Sc3NiZn2 (P4/mmm)

The starting structure is a calculated one from the Alexandria database (agm002313792).

How was it computed?
We optimised the atoms and lattice with plane-wave r2SCAN in our DFT code, keeping the symmetry. We then ran the hybrid HSE06 (our DFT code) on the result. For comparison we relaxed it with PBEsol (our DFT code) and the machine-learned potential MACE-MPA-0.

Computing times, on virtual CPUs of a shared AMD EPYC server
Method | k-points | One run
r2SCAN (our DFT code) | 11×11×4 | 34 s on 1 CPU
r2SCAN (VASP) | 11×11×4 | not given
PBEsol (our DFT code) | 11×11×4 | 23 s on 1 CPU
r2SCAN (our DFT code, second run) | 11×11×4 | 24 s on 1 CPU
HSE06 (our DFT code) | 10×10×4 | 38 s on 6 CPUs
HISS (our DFT code) | 10×10×4 | 42 s on 6 CPUs
MACE-MPA-0 | n/a | under 1 s on 1 CPU
One run is the wall time to compute the 6-atom cell from scratch, at fixed geometry with those k-points, plus any analysis of its bands, orbitals and charges, which differs between methods.

The properties listed below are for a state with no moment on Ni. HSE06 tends to make a metal's bands too wide and its moments too large, so a GGA is often nearer to measurement. The density of states is a broadened average over interpolated bands, and can be 20% or more from the value at the Fermi level itself.

Where are the atoms?
The crystal is tetragonal (P4/mmm). Its primitive cell in POSCAR format:
Sc3NiZn2
1.0
3.2508 0 0
0 3.2508 0
0 0 9.9113
Sc Ni Zn
3 1 2
Direct
0 0 0
0 0 0.3464
0 0 0.6536
0.5 0.5 0.5
0.5 0.5 0.1719
0.5 0.5 0.8281

What is known of its stability?
At 0 K, PBEsol finds no imaginary vibration at the zone centre, though MACE-MPA-0 finds a vibration that is very soft or unstable.

What does the calculation predict?
Property | r2SCAN | HSE06 | PBEsol | MACE-MPA-0
Formation energy (eV/atom) | −0.440 | n/a | −0.421 | −0.426
Volume per atom (Å³) | 17.46 | n/a | 17.02 | 17.66
Bulk modulus (GPa) | n/a | n/a | 93 | 78
Density of states at E_F (states/eV per atom) | 0.68 | 0.53 | 0.78 | n/a
Shear modulus (GPa) | n/a | n/a | 43 | 45
Debye temperature from elasticity (K) | n/a | n/a | 370 | 378
Highest phonon at Γ (cm⁻¹) | n/a | n/a | 256 | 212

It has no band gap in r2SCAN. It has none in HSE06 or HISS either.